Relaxed structures from a DFT study of N on O's site in In2O3 (Ia-3)

They can include metastable forms and reference structures, such as a clean host or a free molecule. Learned potentials proposed many of the starting structures, and made any amorphous part.

A periodic cell (In32NO47, charge +1, net moment 2 μB), relaxed in HSE06:
80
Lattice="0 0 -10.1568 0 10.1568 0 10.1568 0 0" pbc="T T T"
In 7.6 2.189 -10.147
In 0 5.097 -10.136
In 7.614 7.269 -10.15
In 2.556 7.947 -10.135
In 5.087 10.148 -10.148
O 3.628 1.337 -9.207
O 6.499 3.734 -9.187
O 1.424 6.429 -9.176
O 8.741 8.811 -9.194
O 9.195 1.412 -8.83
O 0.971 3.64 -8.831
O 6.051 6.494 -8.812
O 4.106 8.737 -8.806
O 6.412 0.969 -8.737
O 3.733 4.104 -8.745
O 8.814 6.048 -8.727
O 1.337 9.209 -8.74
In 5.078 2.547 -7.981
In 0 7.615 -7.968
In 2.206 5.09 -7.631
In 7.276 5.071 -7.617
In 2.882 10.149 -7.617
In 7.944 10.141 -7.637
In 10.15 2.54 -7.279
In 5.079 7.611 -7.276
O 8.816 4.096 -6.486
O 3.742 6.05 -6.5
O 6.415 9.177 -6.5
O 1.338 0.97 -6.446
O 4.121 1.414 -6.448
O 6.046 3.65 -6.425
O 0.977 6.515 -6.419
O 9.157 8.703 -6.434
O 8.723 1.324 -6.07
O 1.434 3.755 -6.086
O 6.505 6.413 -6.053
O 3.649 8.816 -6.048
In 2.636 2.276 -5.157
In 7.61 2.864 -5.09
In 0.013 5.082 -5.09
In 5.101 5.091 -5.078
In 2.548 7.274 -5.081
In 7.596 7.938 -5.071
In 5.074 10.142 -5.083
In 10.1 10.083 -5.126
O 6.474 1.336 -4.11
O 3.701 3.757 -4.11
O 8.741 6.395 -4.106
O 1.422 8.854 -4.096
N 0.925 1.559 -3.891
O 3.686 0.976 -3.672
O 9.233 3.605 -3.736
O 6.457 4.096 -3.662
O 1.349 6.065 -3.661
O 4.112 6.505 -3.734
O 6.041 8.732 -3.733
O 8.802 9.157 -3.657
In 5.087 2.543 -2.877
In 10.154 7.607 -2.873
In 2.887 5.088 -2.539
In 7.957 5.089 -2.538
In 2.265 10.073 -2.523
In 7.265 10.15 -2.541
In 5.096 7.599 -2.189
In 10.098 2.606 -2.104
O 8.81 0.98 -1.425
O 4.106 3.659 -1.353
O 1.337 4.128 -1.406
O 6.424 6.043 -1.418
O 3.763 9.16 -1.404
O 6.046 1.413 -1.344
O 9.187 6.499 -1.338
O 0.992 8.723 -1.337
O 1.42 1.349 -1.124
O 3.659 6.415 -0.968
O 6.509 8.811 -0.969
O 8.709 3.757 -0.949
In 2.545 2.888 -0.022
In 5.08 5.078 0.001
In 10.149 10.144 -0.023

A periodic cell (In32NO47, charge +3, net moment 2 μB), relaxed in DD-RSH-CAM:
80
Lattice="0 0 -10.1568 0 10.1568 0 10.1568 0 0" pbc="T T T"
In 7.546 2.18 -10.148
In 2.596 2.908 -10.148
In 5.061 5.103 -10.143
In 0.003 5.161 -10.126
In 7.581 7.299 -10.117
In 2.561 7.95 -10.12
In 5.083 10.145 -10.146
In 10.143 10.088 -10.128
O 3.651 1.349 -9.2
O 6.493 3.739 -9.198
O 1.418 6.442 -9.168
O 8.726 8.806 -9.169
O 6.409 0.971 -8.753
O 9.187 1.433 -8.849
O 0.956 3.659 -8.846
O 3.735 4.118 -8.753
O 6.052 6.496 -8.795
O 4.094 8.748 -8.798
O 8.811 6.046 -8.715
O 1.335 9.202 -8.716
In 5.072 2.545 -8.017
In 10.152 7.624 -7.981
In 2.879 0.001 -7.623
In 2.231 5.115 -7.648
In 7.27 5.086 -7.62
In 7.915 10.131 -7.649
In 10.153 2.542 -7.298
In 5.073 7.622 -7.276
O 4.142 1.408 -6.474
O 6.007 3.678 -6.473
O 3.747 6.074 -6.494
O 6.402 9.168 -6.494
O 1.346 1.005 -6.398
O 8.803 4.079 -6.392
O 1.019 6.578 -6.448
O 9.129 8.665 -6.448
O 8.707 1.299 -6.101
O 1.439 3.787 -6.098
O 6.513 6.412 -6.039
O 3.635 8.831 -6.041
In 2.697 2.31 -5.247
In 7.453 2.774 -5.246
In 0.046 5.215 -5.217
In 10.104 10.025 -5.219
In 5.108 5.119 -5.085
In 2.572 7.301 -5.071
In 7.578 7.942 -5.07
In 5.041 10.124 -5.085
O 6.394 1.326 -4.128
O 3.756 3.76 -4.129
O 8.767 6.31 -4.078
O 1.381 8.93 -4.079
N 0.385 2.113 -3.94
O 9.703 3.03 -3.924
O 3.53 1.04 -3.708
O 6.622 4.046 -3.705
O 1.35 6.086 -3.69
O 4.115 6.502 -3.727
O 6.033 8.742 -3.727
O 8.797 9.154 -3.69
In 5.074 2.544 -2.88
In 10.152 7.621 -2.862
In 2.894 5.108 -2.541
In 7.861 5.202 -2.474
In 2.28 10.05 -2.478
In 7.254 10.137 -2.541
In 5.072 7.624 -2.183
In 10.149 2.548 -1.686
O 8.803 0.954 -1.372
O 6.041 1.406 -1.374
O 4.103 3.684 -1.374
O 1.34 4.14 -1.37
O 6.368 6.09 -1.39
O 3.775 9.159 -1.392
O 9.15 6.535 -1.323
O 0.994 8.715 -1.326
O 1.48 1.295 -1.037
O 8.662 3.798 -1.038
O 3.642 6.424 -0.967
O 6.502 8.823 -0.966

A periodic cell (In32NO47, charge +2, net moment 1 μB), relaxed in DD-RSH-CAM:
80
Lattice="0 0 -10.1568 0 10.1568 0 10.1568 0 0" pbc="T T T"
In 0.003 5.14 -10.137
In 5.062 5.096 -10.134
In 7.588 7.3 -10.105
In 2.552 7.953 -10.111
In 10.139 10.114 -10.143
In 5.078 10.153 -10.134
O 3.64 1.357 -9.199
O 6.5 3.739 -9.195
O 1.41 6.442 -9.159
O 8.728 8.813 -9.156
O 9.183 1.437 -8.868
O 0.953 3.662 -8.863
O 3.733 4.117 -8.752
O 6.051 6.496 -8.783
O 4.09 8.756 -8.785
O 6.402 0.98 -8.748
O 8.812 6.051 -8.717
O 1.332 9.203 -8.731
In 5.062 2.546 -7.985
In 10.151 7.64 -7.946
In 2.861 0.018 -7.61
In 2.227 5.118 -7.646
In 7.277 5.082 -7.609
In 7.915 10.139 -7.641
In 10.153 2.542 -7.316
In 5.07 7.629 -7.263
O 1.321 1.003 -6.472
O 6.03 3.675 -6.454
O 3.747 6.08 -6.49
O 6.396 9.171 -6.488
O 4.098 1.432 -6.438
O 8.814 4.091 -6.413
O 1.001 6.563 -6.423
O 9.148 8.717 -6.407
O 8.663 1.322 -6.153
O 1.454 3.802 -6.143
O 6.514 6.418 -6.027
O 3.631 8.835 -6.034
In 2.583 2.294 -5.154
In 7.522 2.795 -5.197
In 0.071 5.137 -5.168
In 5.103 5.106 -5.085
In 2.554 7.308 -5.068
In 7.592 7.947 -5.068
In 5.035 10.147 -5.081
In 10.072 10.144 -5.122
O 6.417 1.331 -4.119
N 0.518 1.962 -4.093
O 3.75 3.757 -4.118
O 8.777 6.288 -4.073
O 1.381 8.921 -4.068
O 9.755 2.973 -4.009
O 3.577 1.013 -3.677
O 6.614 4.055 -3.691
O 1.361 6.083 -3.676
O 4.117 6.501 -3.723
O 6.022 8.746 -3.722
O 8.773 9.122 -3.657
In 5.074 2.537 -2.883
In 10.156 7.617 -2.867
In 2.901 5.101 -2.538
In 7.867 5.204 -2.47
In 2.272 10.051 -2.48
In 7.246 10.136 -2.532
In 5.068 7.626 -2.177
In 10.149 2.55 -1.894
O 8.802 0.962 -1.396
O 6.04 1.408 -1.364
O 4.107 3.679 -1.365
O 1.34 4.135 -1.392
O 6.371 6.091 -1.38
O 3.766 9.159 -1.378
O 9.154 6.536 -1.315
O 0.987 8.715 -1.319
O 1.452 1.316 -1.081
O 8.688 3.781 -1.08
O 3.643 6.425 -0.956
O 6.496 8.821 -0.951
In 7.569 2.187 -0.002
In 2.569 2.905 -0.004

A periodic cell (In32NO47, charge +1), relaxed in DD-RSH-CAM:
80
Lattice="0 0 -10.1568 0 10.1568 0 10.1568 0 0" pbc="T T T"
In 5.068 5.084 -10.14
In 7.6 7.295 -10.115
In 2.551 7.942 -10.108
In 10.147 10.122 -10.135
In 5.083 10.153 -10.129
O 3.658 1.355 -9.182
O 6.507 3.734 -9.202
O 1.409 6.431 -9.162
O 8.733 8.809 -9.152
O 9.182 1.431 -8.861
O 0.96 3.661 -8.868
O 6.047 6.496 -8.79
O 4.096 8.752 -8.782
O 6.409 0.979 -8.746
O 3.74 4.111 -8.748
O 8.812 6.055 -8.746
O 1.339 9.179 -8.734
In 5.068 2.539 -7.959
In 10.149 7.634 -7.932
In 2.861 0.02 -7.606
In 2.223 5.115 -7.648
In 7.274 5.084 -7.622
In 7.923 10.141 -7.636
In 10.149 2.549 -7.321
In 5.072 7.629 -7.257
O 1.316 0.995 -6.527
O 8.807 4.118 -6.5
O 3.743 6.078 -6.489
O 6.395 9.179 -6.485
O 4.081 1.438 -6.411
O 6.041 3.674 -6.441
O 0.989 6.543 -6.412
O 9.161 8.746 -6.395
O 8.655 1.336 -6.169
O 1.456 3.798 -6.168
O 6.507 6.426 -6.034
O 3.634 8.83 -6.032
In 7.594 2.829 -5.162
In 5.031 0.008 -5.078
In 10.076 0.083 -5.083
In 2.482 2.275 -5.104
In 0.056 5.075 -5.145
In 5.098 5.095 -5.087
In 2.538 7.31 -5.068
In 7.605 7.954 -5.073
O 6.434 1.342 -4.117
O 9.625 3.142 -4.102
O 3.724 3.753 -4.116
O 8.764 6.299 -4.082
O 1.39 8.936 -4.062
N 0.515 1.97 -3.985
O 3.581 1.005 -3.653
O 6.583 4.074 -3.685
O 1.356 6.086 -3.674
O 4.113 6.499 -3.724
O 6.021 8.751 -3.722
O 8.775 9.132 -3.655
In 5.071 2.537 -2.893
In 10.155 7.623 -2.882
In 2.893 5.086 -2.54
In 7.892 5.175 -2.477
In 2.26 10.063 -2.454
In 7.252 10.145 -2.532
In 5.072 7.62 -2.18
In 0.029 2.503 -2.009
O 8.796 0.942 -1.379
O 6.035 1.407 -1.361
O 4.118 3.671 -1.36
O 1.355 4.121 -1.395
O 6.388 6.08 -1.385
O 3.764 9.152 -1.37
O 9.163 6.524 -1.33
O 0.985 8.703 -1.319
O 8.724 3.748 -1.102
O 1.468 1.29 -1.002
O 3.651 6.419 -0.959
O 6.496 8.813 -0.954
In 7.593 2.186 -0.011
In 2.565 2.893 0.001
In 0.008 5.112 -0.001

A periodic cell (In32NO47, net moment 1 μB), relaxed in DD-RSH-CAM:
80
Lattice="0 0 -10.1568 0 10.1568 0 10.1568 0 0" pbc="T T T"
In 5.091 10.148 -10.152
In 2.55 7.941 -10.144
O 3.67 1.345 -9.194
O 6.493 3.726 -9.191
O 1.414 6.42 -9.182
O 8.742 8.806 -9.186
O 9.184 1.41 -8.826
O 0.971 3.657 -8.831
O 6.05 6.489 -8.811
O 4.111 8.74 -8.805
O 1.351 9.171 -8.76
O 6.424 0.97 -8.744
O 3.73 4.101 -8.749
O 8.81 6.051 -8.747
In 5.079 2.538 -7.969
In 0 7.619 -7.968
In 7.961 0.001 -7.625
In 2.194 5.082 -7.628
In 7.27 5.077 -7.623
In 2.883 10.155 -7.632
In 10.153 2.54 -7.293
In 5.08 7.616 -7.27
O 1.339 0.975 -6.57
O 8.808 4.108 -6.51
O 3.731 6.054 -6.498
O 6.424 9.184 -6.494
O 4.105 1.417 -6.424
O 6.048 3.666 -6.434
O 0.974 6.511 -6.427
O 9.187 8.747 -6.429
O 8.722 1.353 -6.075
O 1.414 3.756 -6.088
O 6.495 6.427 -6.053
O 3.659 8.811 -6.052
In 10.152 0.002 -5.102
In 2.545 2.221 -5.117
In 7.614 2.887 -5.086
In 5.082 5.082 -5.083
In 10.154 5.08 -5.092
In 2.542 7.273 -5.079
In 7.614 7.967 -5.08
In 5.069 10.153 -5.078
O 6.476 1.347 -4.111
O 3.682 3.734 -4.121
O 8.743 6.431 -4.115
O 1.433 8.83 -4.083
N 0.89 1.568 -3.839
O 9.162 3.688 -3.75
O 6.423 4.106 -3.668
O 1.348 6.054 -3.67
O 4.105 6.493 -3.731
O 6.042 8.742 -3.73
O 8.8 9.17 -3.669
O 3.702 0.956 -3.646
In 5.073 2.537 -2.89
In 10.153 7.617 -2.89
In 7.959 5.085 -2.552
In 2.882 5.069 -2.549
In 2.241 10.099 -2.502
In 7.274 10.156 -2.544
In 10.138 2.566 -2.176
In 5.09 7.601 -2.192
O 8.801 0.967 -1.402
O 6.045 1.407 -1.353
O 4.105 3.66 -1.356
O 1.349 4.113 -1.402
O 6.429 6.044 -1.414
O 9.184 6.491 -1.353
O 3.752 9.153 -1.393
O 0.983 8.72 -1.345
O 1.44 1.317 -1.011
O 8.737 3.733 -0.978
O 3.667 6.413 -0.976
O 6.5 8.802 -0.975
In 7.613 2.186 -0.004
In 2.542 2.879 -0.011
In -0.001 5.082 -0.002
In 5.079 5.071 -0.004
In 7.619 7.267 -0.001
In 0.001 10.147 -0.01

A periodic cell (In32NO47, charge -1), relaxed in DD-RSH-CAM:
80
Lattice="0 0 -10.1568 0 10.1568 0 10.1568 0 0" pbc="T T T"
In 0.003 0 -10.153
In 2.533 2.885 -10.149
O 3.682 1.352 -9.18
O 6.497 3.731 -9.192
O 1.414 6.423 -9.193
O 8.734 8.807 -9.181
O 9.174 1.418 -8.815
O 0.965 3.676 -8.815
O 8.808 6.054 -8.752
O 6.049 6.494 -8.816
O 4.105 8.742 -8.819
O 6.424 0.971 -8.742
O 3.733 4.109 -8.745
O 1.349 9.163 -8.745
In 5.078 2.535 -7.959
In 0.001 7.625 -7.96
In 2.881 0.006 -7.624
In 7.969 0.009 -7.616
In 2.187 5.077 -7.626
In 7.274 5.08 -7.626
In 0.007 2.534 -7.285
In 5.078 7.624 -7.278
O 1.335 0.974 -6.576
O 8.812 4.112 -6.516
O 3.733 6.052 -6.505
O 6.428 9.184 -6.499
O 4.102 1.422 -6.418
O 6.053 3.669 -6.435
O 0.97 6.493 -6.438
O 9.19 8.757 -6.42
O 8.718 1.362 -6.082
O 1.419 3.747 -6.077
O 6.495 6.428 -6.059
O 3.67 8.808 -6.064
In 5.085 0.007 -5.08
In 7.626 2.891 -5.087
In 0.002 5.07 -5.089
In 5.076 5.076 -5.084
In 2.539 7.263 -5.087
In 7.626 7.968 -5.081
In 0.006 0.038 -5.047
In 2.502 2.183 -5.044
O 6.533 1.346 -4.11
O 3.676 3.736 -4.113
O 8.744 6.428 -4.122
O 1.413 8.74 -4.122
N 0.993 1.404 -3.724
O 9.149 3.702 -3.75
O 6.415 4.11 -3.668
O 1.348 6.014 -3.67
O 4.107 6.492 -3.738
O 6.049 8.734 -3.736
O 8.791 9.158 -3.654
O 3.819 0.952 -3.644
In 5.087 2.532 -2.896
In 0.009 7.612 -2.9
In 2.174 0.026 -2.557
In 7.964 5.08 -2.553
In 2.887 5.062 -2.548
In 7.278 10.152 -2.541
In 0.018 2.518 -2.23
In 5.067 7.624 -2.203
O 8.793 0.953 -1.395
O 1.358 4.114 -1.406
O 6.426 6.051 -1.421
O 9.179 6.491 -1.357
O 3.717 9.186 -1.42
O 6.052 1.415 -1.348
O 4.112 3.658 -1.349
O 0.961 8.726 -1.345
O 8.75 3.721 -0.991
O 3.665 6.425 -0.979
O 6.482 8.805 -0.974
O 1.417 1.341 -0.875
In 5.072 0.005 -0.009
In 7.625 2.188 -0.008
In 0.001 5.073 -0.014
In 5.078 5.076 -0.009
In 7.618 7.274 -0.009
In 2.528 7.966 -0.015

A periodic cell (In32NO47, charge +1, net moment 2 μB), relaxed in DD-RSH-CAM:
80
Lattice="0 0 -10.1568 0 10.1568 0 10.1568 0 0" pbc="T T T"
In 5.08 5.077 -10.154
In 7.596 2.185 -10.145
In 10.155 5.1 -10.132
In 7.613 7.266 -10.148
In 2.554 7.946 -10.133
In 5.087 10.147 -10.15
O 3.635 1.341 -9.21
O 6.488 3.725 -9.182
O 1.417 6.432 -9.169
O 8.745 8.805 -9.193
O 9.193 1.404 -8.828
O 0.971 3.646 -8.828
O 3.728 4.102 -8.752
O 6.053 6.486 -8.805
O 4.105 8.741 -8.801
O 6.416 0.969 -8.746
O 8.81 6.049 -8.73
O 1.343 9.203 -8.748
In 5.078 2.548 -7.983
In 10.155 7.613 -7.967
In 2.203 5.088 -7.629
In 7.275 5.068 -7.613
In 2.883 10.148 -7.62
In 7.945 10.142 -7.638
In 10.152 2.536 -7.281
In 5.079 7.61 -7.273
O 1.345 0.97 -6.45
O 4.122 1.408 -6.456
O 8.816 4.091 -6.474
O 3.738 6.053 -6.494
O 6.419 9.174 -6.494
O 6.051 3.656 -6.429
O 0.979 6.51 -6.42
O 9.155 8.706 -6.442
O 8.728 1.327 -6.075
O 1.432 3.752 -6.092
O 6.499 6.417 -6.051
O 3.656 8.812 -6.049
In 2.65 2.278 -5.171
In 7.613 2.866 -5.086
In 0.015 5.08 -5.084
In 5.103 5.09 -5.078
In 2.549 7.272 -5.08
In 7.597 7.94 -5.071
In 5.075 10.14 -5.081
In 10.099 10.074 -5.139
O 6.468 1.341 -4.107
O 3.712 3.751 -4.112
O 8.747 6.402 -4.102
O 1.414 8.855 -4.09
N 0.915 1.583 -3.943
O 3.679 0.974 -3.679
O 9.23 3.618 -3.717
O 6.463 4.098 -3.667
O 1.356 6.067 -3.666
O 4.112 6.498 -3.728
O 6.044 8.736 -3.728
O 8.798 9.156 -3.665
In 5.088 2.543 -2.88
In 10.154 7.607 -2.875
In 2.891 5.09 -2.538
In 7.958 5.093 -2.537
In 2.272 10.066 -2.517
In 7.262 10.149 -2.541
In 5.097 7.598 -2.187
In 10.088 2.615 -2.081
O 8.802 0.983 -1.414
O 4.101 3.665 -1.36
O 1.34 4.13 -1.395
O 6.427 6.047 -1.411
O 3.763 9.154 -1.394
O 6.045 1.407 -1.349
O 9.185 6.495 -1.341
O 0.994 8.728 -1.34
O 1.41 1.353 -1.141
O 3.666 6.419 -0.965
O 6.504 8.806 -0.97
O 8.707 3.759 -0.939
In 2.544 2.89 -0.021
In 10.148 10.14 -0.021
